Trigonal TiSnNbS6 from first principles

This crystal was modelled from HfSnPtS6 (P312; itself made from SnS2 by substitution) by rearranging the Sn and Hf atoms into a pattern of space group P-31c, then replacing Hf by Ti, then replacing Pt by Nb.

The geometry is from r2SCAN+rVV10 (VASP, 500 eV cutoff) under symmetry constraints.

Computing times, on virtual CPUs of a shared Intel Xeon server
Method | k-points | One run
r2SCAN+rVV10 (VASP) | 6×6×3 | not given
SCAN (VASP) | 6×6×3 | not given
MS-PBEl (VASP) | 6×6×3 | not given
HSE06 (VASP) | 4×4×2 | not given
PBEsol+DMFT (w2dynamics) | 6×6×4 | 19 min on 8 CPUs
One run is the wall time to compute the 18-atom cell from scratch, at fixed geometry with those k-points, plus any analysis of its bands, orbitals and charges, which differs between methods. DMFT's k-points and times are for primitive cells, which can have fewer atoms, and one run covers its bands and all the iterations of its loop.

A machine-learned potential finds that this structure, once disturbed, distorts and gains at least 21 meV per atom. The formation energy's elemental references include the S8 molecule. The density of states is a broadened average over interpolated bands, and can be 20% or more from the value at the Fermi level itself.

{"space_group": "P-31c (No. 163)", "abc_angstrom": [6.189, 6.189, 11.474], "angles": [90, 90, 120], "sites": [["S", "12i", 0.3362, 0.0173, 0.3733], ["Sn", "2c", 0.3333, 0.6667, 0.25], ["Ti", "2d", 0.6667, 0.3333, 0.25], ["Nb", "2a", 0, 0, 0.25]]}

Formation energy (eV/atom): r2SCAN+rVV10 gives −1.070
Volume per atom (Å³): r2SCAN+rVV10 gives 21.14
Density of states within 0.4 eV of E_F (states/eV per atom): r2SCAN+rVV10 gives 0.25

It has no band gap in r2SCAN+rVV10. Dynamical mean-field theory (PBEsol+DMFT in w2dynamics; U = 3 eV and J = 0.48 eV on Nb d; U = 3.7 eV and J = 0.57 eV on Ti d; a static U of 3 eV on S p) describes the paramagnet at 600 K. Such results depend on U and J, and some true Mott insulators stay metals. The paramagnet is a Fermi liquid. It has a mass enhancement of 1.1 and no large unscreened d moment.